Computed properties of NbCdCl4 (C2/m)

NbCdCl4 was built from VCdI4 (C2/m) by replacing V by Nb, then replacing I by Cl.

How was it computed?
r2SCAN+D3(BJ): meta-GGA DFT (our DFT code), gave the structure
HSE06+D3(BJ): hybrid DFT (our DFT code), relaxed for itself
rVV10: plane-wave DFT (our DFT code), relaxed for itself

Computing times, on virtual CPUs of a shared AMD EPYC server
Method | k-points | One run
r2SCAN+D3(BJ) (our DFT code) | 11×7×11 | 2.5 min on 1 CPU
rVV10 (our DFT code) | 11×7×11 | 1.7 min on 1 CPU
LAK (VASP) | 11×7×11 | not given
HISS+SOC (our DFT code) | 9×6×9 | 5.4 min on 16 CPUs
HSE06+D3(BJ) (our DFT code) | 9×6×9 | 50 s on 8 CPUs
PBEsol+DMFT (w2dynamics) | 12×12×12 | not given
One run is the wall time to compute the 6-atom cell from scratch, at fixed geometry with those k-points, plus any analysis of its bands, orbitals and charges, which differs between methods. DMFT's k-points and times are for primitive cells, which can have fewer atoms, and one run covers its bands and all the iterations of its loop.

The cell's proportions changed by 27% as it relaxed. A machine-learned potential finds that this structure, once disturbed, distorts and gains at least 57 meV per atom. HSE06+D3(BJ) (our DFT code): In tests on layered crystals, this functional made a layer's own lattice about 1% too small, and put the layers about 3% too close. HSE06+D3(BJ) tends to make a metal's bands too wide and its moments too large, so a GGA is often nearer to measurement. The density of states is a broadened average over interpolated bands, and can be 20% or more from the value at the Fermi level itself.

Where are the atoms?
The crystal is monoclinic (C2/m). Its primitive cell in extended XYZ format, in Å:
6
Lattice="0 3.2171 0 -4.2528 0 6.8618 7.7727 -1.6085 -1.4459" pbc="T T T"
Nb -2.126 1.609 3.431
Cd 0 0 0
Cl -0.236 0 3.136
Cl 3.756 1.609 2.28
Cl 5.362 0 -0.341
Cl -1.842 1.609 5.757

What is known of its stability?
At 0 K, r2SCAN+D3(BJ) finds no imaginary vibration at the zone centre.

What does the calculation predict?
Formation energy (eV/atom): r2SCAN+D3(BJ) gives −1.199, HSE06+D3(BJ) gives −1.051, rVV10 gives −1.178
Volume per atom (Å³): r2SCAN+D3(BJ) gives 25.30, HSE06+D3(BJ) gives 25.08, rVV10 gives 26.10
Bulk modulus (GPa): rVV10 gives 14
Density of states at E_F (states/eV per atom): r2SCAN+D3(BJ) gives 0.22, HSE06+D3(BJ) gives 0.14, rVV10 gives 0.29

It has no band gap in r2SCAN+D3(BJ), and the states at the Fermi level are mainly Nb d. It has none in HISS+SOC or HSE06+D3(BJ) either. Local-orbital LDA in the program SIESTA disagrees on the volume per atom, giving 22.63 Å³. Dynamical mean-field theory (PBEsol+DMFT in w2dynamics; U = 3.1 eV and J = 0.48 eV on Nb d; a static U of 4 eV on Cl p) describes the paramagnet at 600 K. Such results depend on U and J, and some true Mott insulators stay metals. The paramagnet is a Fermi liquid. It has a mass enhancement of 1.3 and no large unscreened d moment.